Relaxed structures: BeZnSe2

In BeZnSe2, one Se atom in 16 (site 1 of 2) was replaced by Cl or Bi. All runs used one cell of 32 atoms, in which the atoms and the lattice relaxed.

BeZnSe2 (Pna21), relaxed in HSE06:
{"group": "Pna2_1", "cell": {"a": 6.594, "b": 7.667, "c": 6.289}, "sites": [["Be", "4a", 0.0771, 0.6257, 0.0014], ["Se", "4a", 0.067, 0.6096, 0.6444], ["Se", "4a", 0.0989, 0.1404, 0.6091], ["Zn", "4a", 0.0875, 0.1239, 0]]}

BeZnSe2 (Pna21), relaxed in PBEsol:
{"group": "Pna2_1", "cell": {"a": 6.544, "b": 7.598, "c": 6.244}, "sites": [["Be", "4a", 0.0777, 0.6257, 0.0013], ["Se", "4a", 0.0681, 0.6104, 0.6437], ["Se", "4a", 0.098, 0.1395, 0.6103], ["Zn", "4a", 0.0871, 0.124, 0.9997]]}

Cl substituting for Se (site 1 of 2) in BeZnSe2 (Pna21), 1 in 16, spin-polarized, relaxed in HSE06:
32
Lattice="-6.5196 -0.0324 -6.3191 6.5304 0.107 -6.3307 -0.0757 -7.6866 -6.2797" pbc="T T T"
Be -0.571 -4.905 -15.729
Se 0.622 -6.646 -15.089
Cl 0.271 -3.33 -14.56
Zn 3.795 -4.704 -12.66
Zn 0.517 -6.722 -12.628
Zn -2.74 -4.804 -12.625
Be 0.453 -2.911 -12.468
Se -0.627 -1.036 -11.966
Se 2.597 -2.667 -11.944
Se -3.749 -6.83 -11.676
Se 2.787 -6.764 -11.716
Se -0.502 -4.702 -11.634
Zn -4.131 -2.538 -9.614
Zn 2.717 -2.746 -9.47
Zn -0.584 -0.949 -9.497
Be -3.743 -6.724 -9.422
Be 2.679 -6.616 -9.448
Be -0.642 -4.752 -9.403
Se 3.843 -4.852 -8.774
Se -2.799 -4.78 -8.789
Se 0.574 -6.491 -8.706
Se 0.419 -2.972 -8.58
Se -2.839 -0.759 -8.561
Se 3.896 -0.753 -8.637
Be 3.789 -0.882 -6.393
Zn 0.501 -6.722 -6.255
Be 0.481 -2.845 -6.346
Be -2.795 -0.949 -6.322
Se 2.614 -2.69 -5.728
Se -0.658 -1.057 -5.702
Se -0.466 -4.648 -5.328
Zn -0.213 -0.94 -3.285

Cl substituting for Se (site 1 of 2) in BeZnSe2 (Pna21), 1 in 16, spin-polarized, relaxed in PBEsol:
32
Lattice="-6.4697 -0.0379 -6.269 6.4856 0.1006 -6.2857 -0.0729 -7.6135 -6.2392" pbc="T T T"
Be -0.562 -4.857 -15.619
Se 0.623 -6.59 -14.973
Cl 0.272 -3.269 -14.474
Zn 3.768 -4.666 -12.566
Zn 0.513 -6.665 -12.54
Zn -2.719 -4.767 -12.544
Be 0.454 -2.887 -12.385
Se 2.586 -2.654 -11.85
Se -0.617 -1.024 -11.866
Se -3.724 -6.763 -11.595
Se 2.762 -6.699 -11.64
Se -0.502 -4.672 -11.562
Zn -4.067 -2.559 -9.53
Be -3.714 -6.663 -9.355
Be 2.656 -6.557 -9.388
Zn 2.702 -2.719 -9.403
Zn -0.575 -0.941 -9.423
Be -0.64 -4.712 -9.341
Se 3.812 -4.801 -8.712
Se -2.784 -4.724 -8.718
Se 0.565 -6.445 -8.638
Se 3.885 -0.757 -8.58
Se 0.428 -2.946 -8.526
Se -2.812 -0.768 -8.499
Be 0.484 -2.828 -6.305
Be -2.769 -0.947 -6.272
Be 3.762 -0.878 -6.347
Zn 0.496 -6.659 -6.213
Se 2.601 -2.675 -5.679
Se -0.643 -1.051 -5.648
Se -0.469 -4.611 -5.301
Zn -0.2 -0.956 -3.251

Cl substituting for Se (site 1 of 2) in BeZnSe2 (Pna21), 1 in 16, spin-polarized, relaxed in r2SCAN:
32
Lattice="-6.5099 -0.0338 -6.3162 6.5135 0.1052 -6.3203 -0.0791 -7.6715 -6.2749" pbc="T T T"
Be -0.581 -4.907 -15.718
Se 0.606 -6.65 -15.065
Cl 0.279 -3.322 -14.553
Zn 3.78 -4.703 -12.659
Zn 0.509 -6.711 -12.616
Zn -2.743 -4.8 -12.61
Be 0.453 -2.91 -12.45
Se 2.596 -2.676 -11.921
Se -0.622 -1.03 -11.947
Se -3.755 -6.812 -11.671
Se 2.769 -6.745 -11.709
Se -0.513 -4.705 -11.631
Zn -4.197 -2.466 -9.62
Zn 2.711 -2.742 -9.461
Zn -0.585 -0.956 -9.491
Be -3.734 -6.711 -9.411
Be 2.669 -6.599 -9.433
Be -0.658 -4.748 -9.394
Se -2.811 -4.759 -8.778
Se 0.561 -6.489 -8.688
Se 3.827 -4.832 -8.75
Se 0.422 -2.965 -8.581
Se -2.831 -0.769 -8.559
Se 3.9 -0.768 -8.633
Be 3.783 -0.883 -6.384
Be 0.481 -2.842 -6.346
Be -2.79 -0.95 -6.314
Zn 0.496 -6.708 -6.249
Se 2.61 -2.696 -5.708
Se -0.652 -1.05 -5.688
Se -0.477 -4.65 -5.331
Zn -0.2 -0.943 -3.284

Bi substituting for Se (site 1 of 2) in BeZnSe2 (Pna21), 1 in 16, spin-polarized, relaxed in HSE06:
32
Lattice="-6.5818 -0.0347 -6.375 6.5788 0.0223 -6.3716 -0.0346 -7.7593 -6.3808" pbc="T T T"
Be -0.565 -5.041 -16.042
Se 0.62 -6.748 -15.251
Zn 0.532 -6.773 -12.775
Zn -2.709 -4.891 -12.775
Zn 3.805 -4.829 -12.753
Be 0.487 -2.894 -12.515
Se 2.654 -2.776 -11.978
Se -0.674 -1.073 -11.97
Se -3.763 -6.923 -11.836
Se 2.803 -6.9 -11.838
Se -0.476 -4.753 -11.744
Zn -3.73 -2.872 -9.725
Be -3.829 -6.815 -9.573
Be 2.725 -6.775 -9.571
Be -0.552 -4.853 -9.511
Zn 2.739 -2.902 -9.517
Zn -0.589 -0.99 -9.513
Se 0.616 -6.618 -8.851
Se -2.718 -4.971 -8.861
Se 3.907 -5.002 -8.878
Bi -6.221 -3.103 -8.568
Se 0.427 -3.043 -8.63
Se -2.883 -0.858 -8.629
Se 3.773 -0.825 -8.647
Zn 0.537 -6.826 -6.392
Be 0.476 -2.912 -6.377
Be -2.808 -0.99 -6.357
Be 3.806 -0.938 -6.386
Se 2.653 -2.779 -5.769
Se -0.657 -1.069 -5.742
Se -0.478 -4.764 -5.518
Zn -0.509 -0.839 -3.297

Bi substituting for Se (site 1 of 2) in BeZnSe2 (Pna21), 1 in 16, spin-polarized, relaxed in PBEsol:
32
Lattice="-6.5615 -0.0151 -6.3363 6.5497 0.0075 -6.3237 -0.0191 -7.6466 -6.3347" pbc="T T T"
Be -0.621 -4.938 -15.967
Se 0.618 -6.584 -15.133
Zn 0.548 -6.664 -12.681
Zn -2.688 -4.799 -12.685
Zn 3.795 -4.764 -12.679
Be 0.506 -2.853 -12.42
Se 2.659 -2.749 -11.879
Se -0.665 -1.044 -11.88
Se -3.746 -6.801 -11.762
Se 2.799 -6.8 -11.757
Se -0.473 -4.691 -11.667
Zn -3.768 -2.864 -9.621
Be -3.812 -6.683 -9.513
Be 2.722 -6.706 -9.506
Be -0.529 -4.8 -9.443
Zn 2.733 -2.868 -9.449
Zn -0.584 -0.954 -9.446
Se 0.625 -6.575 -8.786
Se -2.662 -4.898 -8.795
Se 3.884 -4.933 -8.8
Se 0.445 -2.988 -8.577
Se -2.853 -0.849 -8.582
Se 3.722 -0.812 -8.582
Bi -6.154 -3.018 -8.514
Zn 0.559 -6.728 -6.351
Be 0.505 -2.863 -6.335
Be -2.792 -0.964 -6.329
Be 3.799 -0.936 -6.333
Se 2.662 -2.754 -5.705
Se -0.651 -1.041 -5.705
Se -0.477 -4.695 -5.498
Zn -0.597 -0.852 -3.288

Bi substituting for Se (site 1 of 2) in BeZnSe2 (Pna21), 1 in 16, spin-polarized, relaxed in r2SCAN:
32
Lattice="-6.5718 -0.0327 -6.3681 6.5719 0.02 -6.3679 -0.0305 -7.7415 -6.3757" pbc="T T T"
Be -0.561 -5.033 -16.03
Se 0.618 -6.741 -15.227
Zn 0.534 -6.757 -12.764
Zn -2.704 -4.88 -12.764
Zn 3.803 -4.821 -12.746
Be 0.492 -2.888 -12.507
Se 2.662 -2.781 -11.96
Se -0.661 -1.059 -11.952
Se -3.763 -6.898 -11.833
Se 2.797 -6.876 -11.836
Se -0.48 -4.753 -11.743
Zn -3.735 -2.869 -9.713
Be -3.823 -6.797 -9.565
Be 2.724 -6.761 -9.563
Be -0.548 -4.841 -9.505
Zn 2.74 -2.896 -9.512
Zn -0.584 -0.988 -9.509
Se 3.9 -4.981 -8.861
Se 0.612 -6.611 -8.836
Se -2.716 -4.949 -8.844
Bi -6.192 -3.085 -8.57
Se 0.439 -3.026 -8.632
Se -2.866 -0.866 -8.629
Se 3.775 -0.833 -8.648
Zn 0.538 -6.807 -6.389
Be 0.483 -2.905 -6.374
Be -2.798 -0.985 -6.352
Be 3.807 -0.936 -6.382
Se 2.662 -2.783 -5.756
Se -0.646 -1.057 -5.725
Se -0.483 -4.762 -5.521
Zn -0.511 -0.839 -3.291
